Relaxed structures: HfZrO4

The amount of F in HfZrO4 was varied, by putting it in place of one O atom (next to 2 Hf) in cells of 24, 12 and 6 atoms. In each cell the atoms and the lattice relaxed.

F substituting for O (next to 2 Hf) in HfZrO4 (P-4m2), 6.25% F, relaxed in PBE (Quantum ESPRESSO):
24
Lattice="4.8675 0 4.8675 -5.476 -0.0793 5.476 -5.212 -5.2342 0.3445" pbc="T T T"
O -3.841 -3.648 1.402
O -1.781 -1.671 1.719
Zr -5.2 -2.809 2.76
O -1.415 -3.657 3.843
O -4.01 -4.266 3.967
O -6.568 -3.732 4.128
O 0.709 -1.671 4.209
O -1.866 -0.949 4.294
O -4.434 -1.734 4.364
Zr -2.753 -2.702 5.181
Hf -5.386 -5.146 5.279
Zr -7.928 -2.735 5.489
O -1.538 -4.266 6.438
O -4.133 -3.771 6.561
O -6.717 -4.277 6.737
F 0.57 -0.953 6.725
O -1.936 -1.734 6.863
O -4.547 -1.039 6.975
Hf -2.851 -5.146 7.814
Zr -5.497 -2.742 7.925
Hf -8.074 -5.247 8.075
O -4.308 -4.277 9.145
O -2.134 -1.006 9.43
Hf -5.647 -5.247 10.502

F substituting for O (next to 2 Hf) in HfZrO4 (P-4m2), 25% F, spin-polarized, relaxed in PBE (Quantum ESPRESSO):
6
Lattice="2.7825 0 2.7825 2.3145 0 -2.3145 0 5.8164 0" pbc="T T T"
O 1.157 1.854 -1.157
O 1.157 4.874 -1.157
Hf 0 0.179 0
Zr 2.549 2.601 0.234
O 1.391 0.937 1.391
F 1.391 4.096 1.391
